MgCdZn6O8 (Cm)

MgCdZn6O8 was built from MgZn3O4 (Pm; itself made from ZnO by substitution) by replacing 50% of the Mg by Cd in an ordered pattern.

Method
Our DFT code relaxed the cell in PBEsol, with our DFT code's soft PAW datasets, plane waves to 420 eV, Gaussian smearing of 0.02 eV. That geometry also served for the hybrid HSE06@PBE (GPAW). A copy was also relaxed with the machine-learned potential SevenNet-l3i5.

Computing times, on virtual CPUs of a shared Intel Xeon (Granite Rapids) server
Method | k-points | One run
PBEsol (our DFT code) | 5×5×5 | 2.9 min on 2 CPUs
r2SCAN (our DFT code) | 5×5×5 | 85 s on 2 CPUs
HSE06@PBE (GPAW) | 3×3×3 | not given
SevenNet-l3i5 | n/a | 1.3 s on 1 CPU
One run is the wall time to compute the 16-atom cell from scratch, at fixed geometry with those k-points, plus any analysis of its bands, orbitals and charges, which differs between methods.

Structure
data_MgCdZn6O8
_symmetry_space_group_name_H-M 'Cm'
_symmetry_Int_Tables_number 8
_cell_length_a 10.535
_cell_length_b 6.554
_cell_length_c 7.735
_cell_angle_alpha 90
_cell_angle_beta 132.69
_cell_angle_gamma 90
loop_
_atom_site_label
_atom_site_fract_x
_atom_site_fract_y
_atom_site_fract_z
O1 0.7071 0 0.8358
O2 0.2282 0 0.832
O3 0.3907 0.2369 0.6544
O4 0.4781 0.2528 0.3317
O5 0.6395 0 0.167
O6 0.165 0 0.1905
Cd1 0.9146 0 0.8391
Mg1 0.419 0 0.8311
Zn1 0.0804 0.2459 0.662
Zn2 0.1676 0.2497 0.3333
Zn3 0.8315 0 0.1739
Zn4 0.3402 0 0.1679

Properties
Property | Method and value
Band gap (eV) | PBEsol gives 0.77, HSE06@PBE gives 2.55
Formation energy (eV/atom) | PBEsol gives −1.548, SevenNet-l3i5 gives −1.521
Volume per atom (Å³) | PBEsol gives 12.27, SevenNet-l3i5 gives 12.91
Bulk modulus (GPa) | SevenNet-l3i5 gives 121
Harmonic-mean electron mass (m_e) | PBEsol gives 0.147

In PBEsol the gap is direct in this ordered cell; the valence edge is mainly O p and Zn d; the conduction edge is mainly Zn s and O s.

Stability
At 0 K, SevenNet-l3i5 finds no imaginary vibration at the zone centre.